Relaxed structures: Mg3IrGa3Ge2

In Mg3IrGa3Ge2, every Ir atom was replaced by Cu, Ru or Au. Each began in the structure of Mg3IrGa3Ge2, and the atoms and the lattice relaxed within its symmetry.

Mg3IrGa3Ge2 (P-62m), relaxed in rVV10 (VASP):
{"group": "P-62m", "cell": {"a": 6.987, "c": 3.982}, "sites": [["Ga", "3g", 0, 0.7549, 0.5], ["Ge", "2d", "1/3", "2/3", 0.5], ["Ir", "1a", 0, 0, 0], ["Mg", "3f", 0, 0.3913, 0]]}

Mg3IrGa3Ge2 (P-62m), relaxed in r2SCAN+SOC (our DFT code):
{"group": "P-62m", "cell": {"a": 6.783, "c": 3.955}, "sites": [["Ga", "3g", 0, 0.7559, 0.5], ["Ge", "2d", "1/3", "2/3", 0.5], ["Ir", "1a", 0, 0, 0], ["Mg", "3f", 0, 0.3974, 0]]}

Mg3IrGa3Ge2 (P-62m), relaxed in mBEEF (VASP):
{"group": "P-62m", "cell": {"a": 6.765, "c": 3.922}, "sites": [["Ga", "3g", 0, 0.7559, 0.5], ["Ge", "2d", "1/3", "2/3", 0.5], ["Ir", "1a", 0, 0, 0], ["Mg", "3f", 0, 0.3974, 0]]}

Mg3IrGa3Ge2 (P-62m), relaxed in HSE06 (our DFT code):
{"group": "P-62m", "cell": {"a": 6.797, "c": 3.969}, "sites": [["Ga", "3g", 0, 0.7567, 0.5], ["Ge", "2d", "1/3", "2/3", 0.5], ["Ir", "1a", 0, 0, 0], ["Mg", "3f", 0, 0.3964, 0]]}

Mg3IrGa3Ge2 (P-62m), relaxed in LDA (SIESTA):
{"group": "P-62m", "cell": {"a": 6.775, "c": 3.884}, "sites": [["Ga", "3g", 0, 0.7544, 0.5], ["Ge", "2d", "1/3", "2/3", 0.5], ["Ir", "1a", 0, 0, 0], ["Mg", "3f", 0, 0.395, 0]]}

Mg3CuGa3Ge2 (P-62m), relaxed in PBEsol (our DFT code):
{"group": "P-62m", "cell": {"a": 6.71, "c": 3.998}, "sites": [["Cu", "1a", 0, 0, 0], ["Ga", "3g", 0, 0.76, 0.5], ["Ge", "2d", "1/3", "2/3", 0.5], ["Mg", "3f", 0, 0.4007, 0]]}

Mg3CuGa3Ge2 (P-62m), relaxed in rVV10 (VASP):
{"group": "P-62m", "cell": {"a": 6.947, "c": 4.036}, "sites": [["Cu", "1a", 0, 0, 0], ["Ga", "3g", 0, 0.7578, 0.5], ["Ge", "2d", "1/3", "2/3", 0.5], ["Mg", "3f", 0, 0.3941, 0]]}

Mg3CuGa3Ge2 (P-62m), relaxed in r2SCAN+SOC (our DFT code):
{"group": "P-62m", "cell": {"a": 6.701, "c": 4.013}, "sites": [["Cu", "1a", 0, 0, 0], ["Ga", "3g", 0, 0.7596, 0.5], ["Ge", "2d", "1/3", "2/3", 0.5], ["Mg", "3f", 0, 0.4001, 0]]}

Mg3CuGa3Ge2 (P-62m), relaxed in HSE06 (our DFT code):
{"group": "P-62m", "cell": {"a": 6.737, "c": 4.047}, "sites": [["Cu", "1a", 0, 0, 0], ["Ga", "3g", 0, 0.7589, 0.5], ["Ge", "2d", "1/3", "2/3", 0.5], ["Mg", "3f", 0, 0.4015, 0]]}

Mg3CuGa3Ge2 (P-62m), relaxed in LDA (SIESTA):
{"group": "P-62m", "cell": {"a": 6.672, "c": 3.958}, "sites": [["Cu", "1a", 0, 0, 0], ["Ga", "3g", 0, 0.7601, 0.5], ["Ge", "2d", "1/3", "2/3", 0.5], ["Mg", "3f", 0, 0.3974, 0]]}

Mg3RuGa3Ge2 (P-62m), relaxed in PBEsol (our DFT code):
{"group": "P-62m", "cell": {"a": 7.298, "c": 3.332}, "sites": [["Ga", "3g", 0, 0.7393, 0.5], ["Ge", "2d", "1/3", "2/3", 0.5], ["Mg", "3f", 0, 0.3787, 0], ["Ru", "1a", 0, 0, 0]]}

Mg3RuGa3Ge2 (P-62m), relaxed in rVV10 (VASP):
{"group": "P-62m", "cell": {"a": 7.464, "c": 3.417}, "sites": [["Ga", "3g", 0, 0.7405, 0.5], ["Ge", "2d", "1/3", "2/3", 0.5], ["Mg", "3f", 0, 0.376, 0], ["Ru", "1a", 0, 0, 0]]}

Mg3RuGa3Ge2 (P-62m), relaxed in r2SCAN+SOC (our DFT code):
{"group": "P-62m", "cell": {"a": 7.263, "c": 3.389}, "sites": [["Ga", "3g", 0, 0.7401, 0.5], ["Ge", "2d", "1/3", "2/3", 0.5], ["Mg", "3f", 0, 0.3798, 0], ["Ru", "1a", 0, 0, 0]]}

Mg3RuGa3Ge2 (P-62m), relaxed in HSE06 (our DFT code):
{"group": "P-62m", "cell": {"a": 7.323, "c": 3.343}, "sites": [["Ga", "3g", 0, 0.7408, 0.5], ["Ge", "2d", "1/3", "2/3", 0.5], ["Mg", "3f", 0, 0.3777, 0], ["Ru", "1a", 0, 0, 0]]}

Mg3RuGa3Ge2 (P-62m), relaxed in LDA (SIESTA):
{"group": "P-62m", "cell": {"a": 7.254, "c": 3.314}, "sites": [["Ga", "3g", 0, 0.7385, 0.5], ["Ge", "2d", "1/3", "2/3", 0.5], ["Mg", "3f", 0, 0.3771, 0], ["Ru", "1a", 0, 0, 0]]}

Mg3AuGa3Ge2 (P-62m), relaxed in PBEsol (our DFT code):
{"group": "P-62m", "cell": {"a": 6.826, "c": 4.054}, "sites": [["Au", "1a", 0, 0, 0], ["Ga", "3g", 0, 0.7457, 0.5], ["Ge", "2d", "1/3", "2/3", 0.5], ["Mg", "3f", 0, 0.405, 0]]}

Mg3AuGa3Ge2 (P-62m), relaxed in rVV10 (VASP):
{"group": "P-62m", "cell": {"a": 7.03, "c": 4.143}, "sites": [["Au", "1a", 0, 0, 0], ["Ga", "3g", 0, 0.7433, 0.5], ["Ge", "2d", "1/3", "2/3", 0.5], ["Mg", "3f", 0, 0.4009, 0]]}

Mg3AuGa3Ge2 (P-62m), relaxed in r2SCAN+SOC (our DFT code):
{"group": "P-62m", "cell": {"a": 6.793, "c": 4.085}, "sites": [["Au", "1a", 0, 0, 0], ["Ga", "3g", 0, 0.7469, 0.5], ["Ge", "2d", "1/3", "2/3", 0.5], ["Mg", "3f", 0, 0.4046, 0]]}

Mg3AuGa3Ge2 (P-62m), relaxed in mBEEF (VASP):
{"group": "P-62m", "cell": {"a": 6.842, "c": 4.019}, "sites": [["Au", "1a", 0, 0, 0], ["Ga", "3g", 0, 0.7452, 0.5], ["Ge", "2d", "1/3", "2/3", 0.5], ["Mg", "3f", 0, 0.4029, 0]]}

Mg3AuGa3Ge2 (P-62m), relaxed in HSE06 (our DFT code):
{"group": "P-62m", "cell": {"a": 6.829, "c": 4.102}, "sites": [["Au", "1a", 0, 0, 0], ["Ga", "3g", 0, 0.7466, 0.5], ["Ge", "2d", "1/3", "2/3", 0.5], ["Mg", "3f", 0, 0.4052, 0]]}

Mg3AuGa3Ge2 (P-62m), relaxed in LDA (SIESTA):
{"group": "P-62m", "cell": {"a": 6.789, "c": 4.024}, "sites": [["Au", "1a", 0, 0, 0], ["Ga", "3g", 0, 0.7449, 0.5], ["Ge", "2d", "1/3", "2/3", 0.5], ["Mg", "3f", 0, 0.4029, 0]]}
